Relaxed structures: Zn6SeTe5

The amount of Sb in Zn6SeTe5 was varied, by putting it in place of one Te atom (site 4 of 5) in cells of 36 and 12 atoms. In each cell the atoms and the lattice relaxed.

Sb substituting for Te (site 4 of 5) in Zn6SeTe5 (P3m1), 6.67% Sb, spin-polarized, relaxed in PBEsol (VASP):
{"group": "P31m", "cell": {"a": 7.305, "c": 20.998}, "sites": [["Sb", "1a", 0, 0, 0.2135], ["Se", "1a", 0, 0, 0.541], ["Se", "2b", "1/3", "2/3", 0.5419], ["Te", "1a", 0, 0, 0.8731], ["Te", "2b", "1/3", "2/3", 0.2122], ["Te", "2b", "1/3", "2/3", 0.872], ["Te", "3c", 0, 0.665, 0.0423], ["Te", "3c", 0, 0.6673, 0.3825], ["Te", "3c", 0, 0.6673, 0.703], ["Zn", "1a", 0, 0, 0.3352], ["Zn", "1a", 0, 0, 0.6572], ["Zn", "1a", 0, 0, 0.9987], ["Zn", "2b", "1/3", "2/3", 0.3378], ["Zn", "2b", "1/3", "2/3", 0.6582], ["Zn", "2b", "1/3", "2/3", 0.997], ["Zn", "3c", 0, 0.6655, 0.5076], ["Zn", "3c", 0, 0.6676, 0.8277], ["Zn", "3c", 0, 0.6735, 0.1678]]}

Sb substituting for Te (site 4 of 5) in Zn6SeTe5 (P3m1), 20% Sb, relaxed in PBEsol (VASP):
12
Lattice="4.1906 0 0 -2.0953 3.6292 0 0 0 21.1886" pbc="T T T"
Zn 0 2.419 0.093
Te 0 2.419 2.717
Zn 2.095 1.21 3.672
Te 2.095 1.21 6.286
Zn 0 2.419 7.252
Se 0 2.419 9.687
Zn 2.095 1.21 10.417
Te 2.095 1.21 13.039
Zn 0 2.419 14.03
Sb 0 2.419 16.619
Zn 2.095 1.21 17.701
Te 2.095 1.21 20.32
